Crystal record: BaEuTi2O6 (P4/mmm)

The starting structure is that of EuTiO3 (Pm-3m), with 1/2 of the Eu replaced by Ba in one ordered arrangement.

How was it computed?
VASP relaxed the cell in PBEsol, with PBE PAW potentials (O, Ti_sv, Ba_sv, Eu), a 520 eV cutoff, Gaussian smearing of 0.1 eV. That geometry also served for r2SCAN (VASP). A copy was also relaxed with the machine-learned potential MACE-MPA-0.

Computing times, on virtual CPUs of a shared server
Method | k-points | One run
PBEsol (VASP) | 6×6×9 | 8.6 min on 12 CPUs
r2SCAN (VASP) | 6×6×9 | 19 min on 12 CPUs
MACE-MPA-0 | n/a | under 1 s on 1 CPU
One run is the wall time to compute the 10-atom cell from scratch, at fixed geometry with those k-points, plus any analysis of its bands, orbitals and charges, which differs between methods.

The density of states is a broadened average over interpolated bands, and can be 20% or more from the value at the Fermi level itself. The orbitals' densities at the program's own Fermi level add up to more than the PBEsol density of states. Two such values in three are over 10% too low, and some by half. PBEsol often misses the gap of magnetic compounds like this one. PBEsol: Without U the 4f levels lie too near the Fermi level. r2SCAN: Without U the 4f levels lie too near the Fermi level. The spins were started parallel, and another order may lie lower. A review of the runs doubts the density of states, as the average over energy may be centred away from the program's own Fermi level.

Where are the atoms?
The crystal is tetragonal (P4/mmm). Its primitive cell in extended XYZ format, in Å:
10
Lattice="5.5681 0 0 0 5.5681 0 0 0 3.9178" pbc="T T T"
O 4.137 1.432 1.959
O 1.432 1.432 1.959
O 0 2.784 0
O 1.432 4.137 1.959
O 4.137 4.137 1.959
O 2.784 0 0
Ti 0 2.784 1.959
Ti 2.784 0 1.959
Ba 0 0 0
Eu 2.784 2.784 0

What does the calculation predict?
Formation energy (eV/atom): PBEsol gives −3.256, MACE-MPA-0 gives −3.256
Bulk modulus (GPa): MACE-MPA-0 gives 175
Density of states within 0.4 eV of E_F (states/eV per atom): PBEsol gives 0.61, r2SCAN gives 0.50

What is known of its stability?
At 0 K, MACE-MPA-0 finds it unstable, with imaginary vibration at the zone centre (down to 103i cm⁻¹).